Orthorhombic Ba2Sb from first principles

This crystal was modelled from Ba2Sn (Pnma) by replacing Sn by Sb.

Method
Structure relaxed by PBE in the program VASP. Relaxed separately: the machine-learned potential PET-OMAD-S.

Computing times, on virtual CPUs of a shared server
Method | k-points | One run
PBE (VASP) | 4×6×3 | 2.9 min on 4 CPUs
PET-OMAD-S | n/a | under 1 s on 1 CPU
One run is the wall time to compute the 12-atom cell from scratch, at fixed geometry with those k-points, plus any analysis of its bands, orbitals and charges, which differs between methods.

The density of states is a broadened average over interpolated bands, and can be 20% or more from the value at the Fermi level itself.

Structure
data_Ba2Sb
_symmetry_space_group_name_H-M 'Pnma'
_symmetry_Int_Tables_number 62
_cell_length_a 8.721
_cell_length_b 5.292
_cell_length_c 11.262
_cell_angle_alpha 90
_cell_angle_beta 90
_cell_angle_gamma 90
loop_
_atom_site_label
_atom_site_fract_x
_atom_site_fract_y
_atom_site_fract_z
Sb1 0.2262 0.25 0.6254
Ba1 0.1259 0.25 0.9275
Ba2 0.0517 0.25 0.3277

Properties
Formation energy (eV/atom): PBE gives −0.808, PET-OMAD-S gives −0.818
Volume per atom (Å³): PBE gives 43.31, PET-OMAD-S gives 40.17
Bulk modulus (GPa): PET-OMAD-S gives 24
Density of states within 0.4 eV of E_F (states/eV per atom): PBE gives 0.94

It has no band gap in PBE, and the states at the Fermi level are mainly Ba d.

Stability
At 0 K, PET-OMAD-S finds no imaginary vibration in a supercell of 48 atoms.